Crystal record: Ba2AuGaBr8 (P4mm)

Ba2AuGaBr8 was built from Ba2AuGaF8 (P4mm; itself made from BaSnF4 by substitution) by replacing F by Br.

The geometry is from PBE+D3(BJ) (GPAW, 600 eV cutoff) under symmetry constraints.

Computing times, on virtual CPUs of a shared server
Method | k-points | One run
PBE+D3(BJ) (GPAW) | 6×6×2 | 2.5 min on 4 CPUs
One run is the wall time to compute the 12-atom cell from scratch, at fixed geometry with those k-points, plus any analysis of its bands, orbitals and charges, which differs between methods.

A machine-learned potential finds that this structure, once disturbed, distorts and gains at least 100 meV per atom. The density of states is a broadened average over interpolated bands, and can be 20% or more from the value at the Fermi level itself. The orbitals' densities at the program's own Fermi level add up to more than the PBE+D3(BJ) density of states. Two such values in three are over 10% too low, and some by half. The formation energy's elemental references include the Br2 molecule.

The crystal is tetragonal (P4mm). Its primitive cell in POSCAR format:
Ba2AuGaBr8
1.0
5.1799 0 0
0 5.1799 0
0 0 14.3137
Br Ga Ba Au
8 1 2 1
Direct
0 0.5 0.8543
0.5 0 0.8543
0.5 0 0.1196
0 0.5 0.1196
0 0.5 0.5009
0.5 0 0.5009
0 0 0.3185
0.5 0.5 0.6721
0 0 0.1464
0 0 0.6638
0.5 0.5 0.372
0.5 0.5 0.8775

Property | PBE+D3(BJ)
Formation energy (eV/atom) | −1.440
Volume per atom (Å³) | 32.01
Density of states within 0.4 eV of E_F (states/eV per atom) | 0.16

It has no band gap in PBE+D3(BJ).